Relaxed structures: Ag2GaAlS4

In Ag2GaAlS4, every Al atom was replaced by B, Sc or In. Each began in the structure of Ag2GaAlS4, and the atoms and the lattice relaxed within its symmetry.

Ag2GaAlS4 (I-4), relaxed in LDA (GPAW):
{"group": "I-4", "cell": {"a": 5.575, "c": 10.45}, "sites": [["Ag", "2a", 0, 0, 0], ["Ag", "2d", 0, 0.5, 0.75], ["Al", "2c", 0, 0.5, 0.25], ["Ga", "2b", 0, 0, 0.5], ["S", "8g", 0.2192, 0.2524, 0.3735]]}

Ag2GaAlS4 (I-4), relaxed in PBEsol+D3 (SIESTA):
{"group": "I-4", "cell": {"a": 5.647, "c": 10.322}, "sites": [["Ag", "2a", 0, 0, 0], ["Ag", "2d", 0, 0.5, 0.75], ["Al", "2c", 0, 0.5, 0.25], ["Ga", "2b", 0, 0, 0.5], ["S", "8g", 0.2169, 0.2514, 0.3738]]}

Ag2GaBS4 (I-4), relaxed in LDA (GPAW):
{"group": "I-4", "cell": {"a": 5.427, "c": 9.682}, "sites": [["Ag", "2a", 0, 0, 0], ["Ag", "2d", 0, 0.5, 0.75], ["B", "2c", 0, 0.5, 0.25], ["Ga", "2b", 0, 0, 0.5], ["S", "8g", 0.1947, 0.282, 0.3614]]}

Ag2GaBS4 (I-4), relaxed in PBEsol+D3 (SIESTA):
{"group": "I-4", "cell": {"a": 5.521, "c": 9.507}, "sites": [["Ag", "2a", 0, 0, 0], ["Ag", "2d", 0, 0.5, 0.75], ["B", "2c", 0, 0.5, 0.25], ["Ga", "2b", 0, 0, 0.5], ["S", "8g", 0.1924, 0.2806, 0.3624]]}

Ag2GaScS4 (I-4), relaxed in LDA (GPAW):
{"group": "I-4", "cell": {"a": 5.556, "c": 11.124}, "sites": [["Ag", "2a", 0, 0, 0], ["Ag", "2d", 0, 0.5, 0.75], ["Ga", "2b", 0, 0, 0.5], ["S", "8g", 0.2313, 0.2385, 0.3799], ["Sc", "2c", 0, 0.5, 0.25]]}

Ag2GaInS4 (I-4), relaxed in LDA (GPAW):
{"group": "I-4", "cell": {"a": 5.655, "c": 10.88}, "sites": [["Ag", "2a", 0, 0, 0], ["Ag", "2d", 0, 0.5, 0.75], ["Ga", "2b", 0, 0, 0.5], ["In", "2c", 0, 0.5, 0.25], ["S", "8g", 0.2352, 0.2367, 0.3809]]}

Ag2GaScS4 (I-4), held on the lattice of Ag2GaAlS4, relaxed in r2SCAN (VASP):
{"group": "I-4", "cell": {"a": 5.738, "c": 10.363}, "sites": [["Ag", "2a", 0, 0, 0], ["Ag", "2d", 0, 0.5, 0.75], ["Ga", "2b", 0, 0, 0.5], ["S", "8g", 0.226, 0.2351, 0.3804], ["Sc", "2c", 0, 0.5, 0.25]]}

Ag2GaScS4 (I-4), held on the lattice of Ag2GaAlS4, relaxed in PBEsol (VASP):
{"group": "I-4", "cell": {"a": 5.64, "c": 10.459}, "sites": [["Ag", "2a", 0, 0, 0], ["Ag", "2d", 0, 0.5, 0.75], ["Ga", "2b", 0, 0, 0.5], ["S", "8g", 0.2307, 0.2361, 0.3804], ["Sc", "2c", 0, 0.5, 0.25]]}

Ag2GaScS4 (I-4), held on the lattice of Ag2GaAlS4, relaxed in LDA (GPAW):
{"group": "I-4", "cell": {"a": 5.575, "c": 10.45}, "sites": [["Ag", "2a", 0, 0, 0], ["Ag", "2d", 0, 0.5, 0.75], ["Ga", "2b", 0, 0, 0.5], ["S", "8g", 0.2335, 0.2383, 0.3795], ["Sc", "2c", 0, 0.5, 0.25]]}
